Computed properties of Co4HfZrSiGe3 (Amm2)

Co4HfZrSiGe3 was derived from Co4HfZrSi4 (Cmmm; itself made from Co2HfSi2 by substitution) by replacing 75% of the Si by Ge in an ordered pattern.

The geometry is from PBEsol (GPAW, 650 eV cutoff) under symmetry constraints. Values from the machine-learned potential MACE-MPA-0 and PBE (VASP) follow a separate relaxation.

Computing times, on virtual CPUs of a shared server
Method | k-points | One run
PBEsol (GPAW) | 7×7×6 | 2.9 min on 6 CPUs
PBE (VASP) | 7×7×6 | not given
MACE-MPA-0 | n/a | under 1 s on 1 CPU
One run is the wall time to compute the 10-atom cell from scratch, at fixed geometry with those k-points, plus any analysis of its bands, orbitals and charges, which differs between methods.

The density of states is a broadened average over interpolated bands, and can be 20% or more from the value at the Fermi level itself. The properties listed below are for a state with no moment on Co.

The crystal is orthorhombic (Amm2). Its primitive cell in JSON:
{"lattice_angstrom": [[0.0, 2.656, -4.9265], [0.0, 2.656, 4.9265], [5.3174, 0.0, 0.0]], "species": ["Si", "Ge", "Ge", "Ge", "Co", "Co", "Co", "Co", "Zr", "Hf"], "fractional": [[0.3752, 0.6248, 0.0], [0.616, 0.384, 0.0], [0.8792, 0.1208, 0.5], [0.1238, 0.8762, 0.5], [0.5017, 0.9961, 0.7551], [0.0039, 0.4983, 0.7551], [0.0039, 0.4983, 0.2449], [0.5017, 0.9961, 0.2449], [0.4967, 0.5033, 0.5], [0.9979, 0.0021, 0.0]]}

At 0 K, MACE-MPA-0 finds no imaginary vibration in a supercell of 80 atoms.

Formation energy (eV/atom): PBEsol gives −0.603, MACE-MPA-0 gives −0.535, PBE gives −0.529
Volume per atom (Å³): PBEsol gives 13.92, MACE-MPA-0 gives 14.34, PBE gives 14.38
Bulk modulus (GPa): MACE-MPA-0 gives 170
Density of states within 0.4 eV of E_F (states/eV per atom): PBEsol gives 0.66, PBE gives 0.69

It has no band gap in PBEsol.